Relaxed structures: AgBrCl

In AgBrCl, a fraction x of the Ag atoms was replaced by Cu. Every composition used one cell of 12 atoms with 4 of these sites, and the atoms and the lattice relaxed.

AgBrCl (P2/m), relaxed in rVV10 (our DFT code):
{"group": "P2/m", "cell": {"a": 6.811, "b": 3.739, "c": 6.841, "beta": 114.95}, "sites": [["Ag", "1a", 0, 0, 0], ["Ag", "1h", 0.5, 0.5, 0.5], ["Br", "2m", 0.237, 0, 0.5162], ["Cl", "2n", 0.2541, 0.5, 0.004]]}

AgBrCl (P2/m), relaxed in r2SCAN+D3(BJ) (our DFT code):
{"group": "P2/m", "cell": {"a": 6.828, "b": 3.657, "c": 6.879, "beta": 115.83}, "sites": [["Ag", "1a", 0, 0, 0], ["Ag", "1h", 0.5, 0.5, 0.5], ["Br", "2m", 0.2408, 0, 0.5144], ["Cl", "2n", 0.2497, 0.5, 0.0068]]}

AgBrCl (P2/m), relaxed in HSE06+D3(BJ) (our DFT code):
{"group": "P2/m", "cell": {"a": 6.67, "b": 3.655, "c": 6.82, "beta": 114.53}, "sites": [["Ag", "1a", 0, 0, 0], ["Ag", "1h", 0.5, 0.5, 0.5], ["Br", "2m", 0.238, 0, 0.5155], ["Cl", "2n", 0.2511, 0.5, 0.0051]]}

AgBrCl (P2/m), relaxed in LDA (SIESTA):
{"group": "P2/m", "cell": {"a": 6.405, "b": 3.662, "c": 6.627, "beta": 116.79}, "sites": [["Ag", "1a", 0, 0, 0], ["Ag", "1h", 0.5, 0.5, 0.5], ["Br", "2m", 0.4801, 0, 0.7626], ["Cl", "2n", 0.0004, 0.5, 0.7449]]}

CuAg3Br4Cl4 (C2/m), spin-polarized, relaxed in HSE06+D3(BJ) (our DFT code) (doubtful):
{"group": "C2/m", "cell": {"a": 13.647, "b": 7.065, "c": 7.242, "beta": 121.33}, "sites": [["Ag", "2b", 0, 0.5, 0], ["Ag", "4h", 0, 0.239, 0.5], ["Br", "4i", 0.1346, 0.5, 0.7528], ["Br", "4i", 0.142, 0, 0.7762], ["Cl", "8j", 0.1157, 0.2342, 0.2299], ["Cu", "2a", 0, 0, 0]]}

CuAg3Br4Cl4 (C2/m), spin-polarized, relaxed in LDA (SIESTA) (doubtful):
{"group": "C2/m", "cell": {"a": 12.776, "b": 7.156, "c": 6.752, "beta": 118.43}, "sites": [["Ag", "2b", 0, 0.5, 0], ["Ag", "4h", 0, 0.2406, 0.5], ["Br", "4i", 0.137, 0.5, 0.7553], ["Br", "4i", 0.1459, 0, 0.7754], ["Cl", "8j", 0.1201, 0.2255, 0.237], ["Cu", "2a", 0, 0, 0]]}

CuAgBr2Cl2 (C2), spin-polarized, not the ground state, relaxed in r2SCAN+D3(BJ) (our DFT code) (doubtful):
{"group": "C2", "cell": {"a": 13.613, "b": 7.074, "c": 7.084, "beta": 118.76}, "sites": [["Ag", "2a", 0, 0.5005, 0], ["Ag", "2b", 0, 0.7503, 0.5], ["Br", "4c", 0.1297, 0.483, 0.7294], ["Br", "4c", 0.1305, 0.0146, 0.7362], ["Cl", "4c", 0.113, 0.2311, 0.2298], ["Cl", "4c", 0.1145, 0.7714, 0.2232], ["Cu", "2a", 0, 0.0022, 0], ["Cu", "2b", 0, 0.2467, 0.5]]}

CuAgBr2Cl2 (C2), spin-polarized, not the ground state, relaxed in LDA (SIESTA) (doubtful):
{"group": "C2", "cell": {"a": 12.778, "b": 7.112, "c": 6.611, "beta": 119.43}, "sites": [["Ag", "2a", 0, 0.4994, 0], ["Ag", "2b", 0, 0.7533, 0.5], ["Br", "4c", 0.1351, 0.4831, 0.7488], ["Br", "4c", 0.1381, 0.0152, 0.7631], ["Cl", "4c", 0.12, 0.2278, 0.2543], ["Cl", "4c", 0.1228, 0.7739, 0.2413], ["Cu", "2a", 0, 0.0028, 0], ["Cu", "2b", 0, 0.2445, 0.5]]}

Cu3AgBr4Cl4 (C2/m), spin-polarized, relaxed in HSE06+D3(BJ) (our DFT code) (doubtful):
{"group": "C2/m", "cell": {"a": 13.482, "b": 6.83, "c": 7.015, "beta": 117.99}, "sites": [["Ag", "2c", 0, 0, 0.5], ["Br", "8j", 0.1308, 0.2657, 0.742], ["Cl", "4i", 0.1103, 0.5, 0.218], ["Cl", "4i", 0.1121, 0, 0.2102], ["Cu", "2d", 0, 0.5, 0.5], ["Cu", "4g", 0, 0.2506, 0]]}

Cu3AgBr4Cl4 (C2/m), spin-polarized, relaxed in LDA (SIESTA) (doubtful):
{"group": "C2/m", "cell": {"a": 12.68, "b": 6.855, "c": 6.515, "beta": 116.92}, "sites": [["Ag", "2c", 0, 0, 0.5], ["Br", "8j", 0.1371, 0.2638, 0.7595], ["Cl", "4i", 0.114, 0.5, 0.2404], ["Cl", "4i", 0.1186, 0, 0.2245], ["Cu", "2d", 0, 0.5, 0.5], ["Cu", "4g", 0, 0.2514, 0]]}

CuBrCl (P2/m), spin-polarized, relaxed in rVV10 (our DFT code):
{"group": "P2/m", "cell": {"a": 6.784, "b": 3.436, "c": 6.848, "beta": 117.15}, "sites": [["Br", "2m", 0.2561, 0, 0.5193], ["Cl", "2n", 0.2337, 0.5, 0.0019], ["Cu", "1a", 0, 0, 0], ["Cu", "1h", 0.5, 0.5, 0.5]]}

CuBrCl (P2/m), spin-polarized, relaxed in r2SCAN+D3(BJ) (our DFT code) (doubtful):
{"group": "P2/m", "cell": {"a": 6.685, "b": 3.401, "c": 6.913, "beta": 116.7}, "sites": [["Br", "2m", 0.2515, 0, 0.7238], ["Cl", "2n", 0.2215, 0.5, 0.2131], ["Cu", "1a", 0, 0, 0], ["Cu", "1f", 0, 0.5, 0.5]]}

CuBrCl (P2/m), spin-polarized, relaxed in HSE06+D3(BJ) (our DFT code) (doubtful):
{"group": "P2/m", "cell": {"a": 6.63, "b": 3.39, "c": 6.872, "beta": 117.11}, "sites": [["Br", "2m", 0.2533, 0, 0.7284], ["Cl", "2n", 0.2245, 0.5, 0.2165], ["Cu", "1a", 0, 0, 0], ["Cu", "1f", 0, 0.5, 0.5]]}

CuBrCl (P2/m), spin-polarized, relaxed in LDA (SIESTA) (doubtful):
{"group": "P2/m", "cell": {"a": 6.27, "b": 3.378, "c": 6.393, "beta": 117.15}, "sites": [["Br", "2m", 0.2671, 0, 0.7513], ["Cl", "2n", 0.2354, 0.5, 0.2426], ["Cu", "1a", 0, 0, 0], ["Cu", "1f", 0, 0.5, 0.5]]}
